Computed properties of Sn3Si2GeN8 (Cm)

This crystal was built from Sn3Ge3N8 (Imm2; itself made from Ge3N4 by substitution) by replacing 66.7% of the Ge by Si in an ordered pattern.

We optimised the atoms and lattice with plane-wave HSE06 in our DFT code, keeping the symmetry. We then ran G0W0@PBEsol (VASP) on the result.

Computing times, on virtual CPUs of a shared Intel Xeon server
Method | k-points | One run
HSE06 (our DFT code) | 3×3×3 | 3.7 min on 1 CPU
r2SCAN (our DFT code) | 5×5×5 | 3.8 min on 1 CPU
GLLB-SC (GPAW) | 5×5×5 | not given
G0W0@PBEsol (VASP) | 3×3×3 | not given
evGW0@r2SCAN (VASP) | 2×2×2 | not given
One run is the wall time to compute the 14-atom cell from scratch, at fixed geometry with those k-points, plus any analysis of its bands, orbitals and charges, which differs between methods. Semilocal runs correct the energies, forces and stresses of HSE06 (our DFT code) for a coarse k-mesh, and a single run's time leaves them out.

The G0W0@PBEsol gap is rough, as its basis and k-mesh aren't fully converged. The HSE06 k-mesh is coarse, which can put its gap about 0.05 eV off.

The crystal is monoclinic (Cm). Its primitive cell in POSCAR format:
Sn3Si2GeN8
1.0
-2.9874 3.0176 4.223
2.9816 -3.0176 4.219
2.9874 3.0176 -4.223
N Si Ge Sn
8 2 1 3
Direct
0.6294 0.8749 0.7669
0.6531 0.9144 0.2613
0.6582 0.3647 0.2771
0.6465 0.3809 0.7345
0.108 0.8749 0.2455
0.1171 0.862 0.7449
0.0876 0.3647 0.7066
0.1113 0.3694 0.2581
0.8728 0.132 0.2592
0.2425 0.7443 0.5018
0.8736 0.619 0.7454
0.874 0.1227 0.7508
0.3718 0.1227 0.2487
0.5042 0.5034 0.9992

Property | HSE06 | G0W0@PBEsol
Band gap (eV) | 2.47 | 2.24
Formation energy (eV/atom) | −0.030 | n/a
Volume per atom (Å³) | 10.86 | n/a
Bulk modulus (GPa) | 237 | n/a

In HSE06 the gap is direct. In VASP, PBEsol gives a formation energy of −0.218 eV/atom (while in our DFT code it gives −0.177 eV/atom). The self-consistent evGW0@r2SCAN in the program VASP gives a band gap of 2.38 eV. PBEsol in our DFT code disagrees on the band gap, giving 1.13 eV. The machine-learned potential SevenNet-l3i5+D3(BJ) disagrees on the formation energy, giving −0.234 eV/atom.

At 0 K, PBEsol in our DFT code finds no imaginary vibration at the zone centre, though the machine-learned potential SevenNet-l3i5+D3(BJ) finds it unstable against strain. Its HSE06 energy of mixing from Sn3Ge3N8 and Sn3Si3N8 in the Imm2 structure is +18 meV/atom.